Ca3FeGaO6 (R-3c)

The starting structure is that of Ca3RhFeO6 (R-3c), with Rh replaced by Ga.

Method
VASP relaxed the atoms and the lattice in PBE+U, with PBE PAW potentials (O, Ca_pv, Fe_pv, Ga_d), a 520 eV cutoff, Gaussian smearing of 0.05 eV, U = 5.3 eV on Fe d and 4×4×4 k-points along the computed cell's own vectors. r2SCAN was run once at that geometry, with no U, from the same starting spins. The spins are collinear and spin–orbit coupling is left out, so no moment has an orbital part. An atom's moment is the part within a sphere round it, so the atoms' moments needn't add up to the cell's. In a test, such moments on V to Ni lay typically 0.2 to 0.4 μB from measured ordered moments. In a test, a search of spin orders like the one below ended with antiparallel spins for three in four known antiferromagnets, and with parallel ones for seven in eight ferromagnets.

Computing times, on virtual CPUs of a shared Intel Xeon server
Method | k-points | Work | Runs | Total CPU time
PBE+U (VASP) | 4×4×4 | 1 cell of 22 atoms, relaxed | 4 | 54 min
r2SCAN (VASP) | 4×4×4 | 1 cell of 22 atoms, fixed geometry | 1 | 30 min
A total includes any relaxation, mostly from another method's geometry, and further runs for band edges, spin states, other properties or references, whose cells and meshes can differ.

The PBE+U formation energy is against the pure elements, each relaxed by the same method but with no U on Fe. It includes the fitted corrections of Wang et al. (2021) that the Materials Project uses: −0.687 eV for each O and −2.256 eV for each Fe. In a test on known compounds, such values lay typically 0.05 eV per atom from measured enthalpies, and over 0.18 in one case of ten. It doesn't show whether the crystal is stable against other compounds.

Results
Property | Method and value
Net spin moment of the 22-atom cell | PBE+U gives 0.00 μB, r2SCAN gives 0.00 μB
Formation energy | PBE+U gives −2.695 eV/atom
Volume | PBE+U gives 12.09 Å³ per atom

In PBE+U the state given has antiparallel spins that cancel, and a gap at the computed k-points. Its spins started with sizes of 5 μB on Fe. The crystal was first relaxed from a start with parallel spins, and one other pattern of signs was then tried at that geometry. That lay 4 meV per atom of Fe below the first state, so it was relaxed in its turn and is the one given. The first had parallel spins, with a net moment of 10.00 μB for this cell. So small a difference leaves the true order open. The relaxation kept the symmetry of the atoms and their starting spins. Any distortions of under 0.02 Å were then averaged out.

Structure
The crystal is trigonal (R-3c). Its 22-atom cell in JSON:
{"lattice_angstrom": [[4.6456, 2.6822, 3.5574], [-4.6456, 2.6822, 3.5574], [0.0, -5.3643, 3.5574]], "species": ["O", "O", "O", "O", "O", "O", "O", "O", "O", "O", "O", "O", "Ca", "Ca", "Ca", "Ca", "Ca", "Ca", "Fe", "Fe", "Ga", "Ga"], "fractional": [[0.2949, 0.9614, 0.0964], [0.0964, 0.2949, 0.9614], [0.9614, 0.0964, 0.2949], [0.4036, 0.5386, 0.2051], [0.5386, 0.2051, 0.4036], [0.2051, 0.4036, 0.5386], [0.7051, 0.0386, 0.9036], [0.9036, 0.7051, 0.0386], [0.0386, 0.9036, 0.7051], [0.5964, 0.4614, 0.7949], [0.4614, 0.7949, 0.5964], [0.7949, 0.5964, 0.4614], [0.6134, 0.8866, 0.25], [0.25, 0.6134, 0.8866], [0.8866, 0.25, 0.6134], [0.3866, 0.1134, 0.75], [0.75, 0.3866, 0.1134], [0.1134, 0.75, 0.3866], [0.25, 0.25, 0.25], [0.75, 0.75, 0.75], [0.0, 0.0, 0.0], [0.5, 0.5, 0.5]]}

Spin moments in μB, in the same order of atoms:
PBE+U: 0.09 0.09 0.09 0.09 0.09 0.09 −0.09 −0.09 −0.09 −0.09 −0.09 −0.09 0.01 0.01 0.01 −0.01 −0.01 −0.01 4.22 −4.22 0.00 0.00
r2SCAN: 0.12 0.12 0.12 0.12 0.12 0.12 −0.12 −0.12 −0.12 −0.12 −0.12 −0.12 0.01 0.01 0.01 −0.01 −0.01 −0.01 4.04 −4.04 0.00 0.00